Relaxed structures: HgBr

A uniaxial stress strained HgBr along [100]. Positive strain is tensile. The atoms and the rest of the lattice relaxed, so that the only stress is the imposed one.

HgBr (I4/mmm), relaxed in rev-vdW-DF2 (VASP):
{"group": "I4/mmm", "cell": {"a": 4.641, "c": 11.356}, "sites": [["Br", "4e", 0, 0, 0.346], ["Hg", "4e", 0, 0, 0.1154]]}

HgBr (I4/mmm), -1.6% uniaxial strain along [100], relaxed in r2SCAN+D3(BJ) (VASP):
{"group": "Immm", "cell": {"a": 4.569, "b": 4.714, "c": 11.294}, "sites": [["Br", "4j", 0, 0.5, 0.1561], ["Hg", "4j", 0, 0.5, 0.3853]]}

HgBr (I4/mmm), -1.6% uniaxial strain along [100], relaxed in rev-vdW-DF2 (VASP):
{"group": "Immm", "cell": {"a": 4.567, "b": 4.707, "c": 11.358}, "sites": [["Br", "4i", 0, 0, 0.346], ["Hg", "4i", 0, 0, 0.1154]]}

HgBr (I4/mmm), -0.8% uniaxial strain along [100], relaxed in r2SCAN+D3(BJ) (VASP):
{"group": "Immm", "cell": {"a": 4.606, "b": 4.679, "c": 11.294}, "sites": [["Br", "4j", 0, 0.5, 0.1561], ["Hg", "4j", 0, 0.5, 0.3853]]}

HgBr (I4/mmm), -0.8% uniaxial strain along [100], relaxed in rev-vdW-DF2 (VASP):
{"group": "Immm", "cell": {"a": 4.604, "b": 4.674, "c": 11.357}, "sites": [["Br", "4j", 0, 0.5, 0.154], ["Hg", "4j", 0, 0.5, 0.3846]]}

HgBr (I4/mmm), +0.8% uniaxial strain along [100], relaxed in r2SCAN+D3(BJ) (VASP):
{"group": "Immm", "cell": {"a": 4.608, "b": 4.681, "c": 11.292}, "sites": [["Br", "4i", 0, 0, 0.3439], ["Hg", "4i", 0, 0, 0.1148]]}

HgBr (I4/mmm), +0.8% uniaxial strain along [100], relaxed in rev-vdW-DF2 (VASP):
{"group": "Immm", "cell": {"a": 4.608, "b": 4.678, "c": 11.354}, "sites": [["Br", "4j", 0, 0.5, 0.154], ["Hg", "4j", 0, 0.5, 0.3846]]}

HgBr (I4/mmm), +1.6% uniaxial strain along [100], relaxed in r2SCAN+D3(BJ) (VASP):
{"group": "Immm", "cell": {"a": 4.573, "b": 4.718, "c": 11.291}, "sites": [["Br", "4j", 0, 0.5, 0.156], ["Hg", "4j", 0, 0.5, 0.3852]]}

HgBr (I4/mmm), +1.6% uniaxial strain along [100], relaxed in rev-vdW-DF2 (VASP):
{"group": "Immm", "cell": {"a": 4.575, "b": 4.715, "c": 11.351}, "sites": [["Br", "4j", 0, 0.5, 0.1539], ["Hg", "4j", 0, 0.5, 0.3846]]}

HgBr (I4/mmm), +1.6% uniaxial strain along [100], other dimensions held, relaxed in r2SCAN+D3(BJ) (VASP):
{"group": "Immm", "cell": {"a": 4.643, "b": 4.718, "c": 11.293}, "sites": [["Br", "4j", 0, 0.5, 0.1564], ["Hg", "4j", 0, 0.5, 0.3852]]}

HgBr (I4/mmm), +1.6% uniaxial strain along [100], other dimensions held, relaxed in rev-vdW-DF2 (VASP):
{"group": "Immm", "cell": {"a": 4.641, "b": 4.715, "c": 11.356}, "sites": [["Br", "4j", 0, 0.5, 0.1543], ["Hg", "4j", 0, 0.5, 0.3845]]}
